Relaxed structures: YGaTe2H2

In YGaTe2H2, every Y atom was replaced by Sc, In, La or Bi. Each began in the structure of YGaTe2H2, and the atoms and the lattice relaxed within its symmetry.

YGaTe2H2 (Pmm2), unstable to distortion according to a learned potential, relaxed in PBEsol (VASP):
{"group": "Pmm2", "cell": {"a": 3.461, "b": 4.191, "c": 7.876}, "sites": [["Ga", "1a", 0, 0, 0.0365], ["H", "1a", 0, 0, 0.6621], ["H", "1c", 0.5, 0, 0.1079], ["Te", "1b", 0, 0.5, 0.3324], ["Te", "1d", 0.5, 0.5, 0.8292], ["Y", "1c", 0.5, 0, 0.5319]]}

LaGaTe2H2 (Pmm2), held on the lattice of YGaTe2H2, relaxed in PBEsol (VASP):
{"group": "Pmm2", "cell": {"a": 3.461, "b": 4.19, "c": 7.875}, "sites": [["Ga", "1a", 0, 0, 0.0326], ["H", "1a", 0, 0, 0.6865], ["H", "1c", 0.5, 0, 0.107], ["La", "1c", 0.5, 0, 0.5272], ["Te", "1b", 0, 0.5, 0.3099], ["Te", "1d", 0.5, 0.5, 0.8368]]}
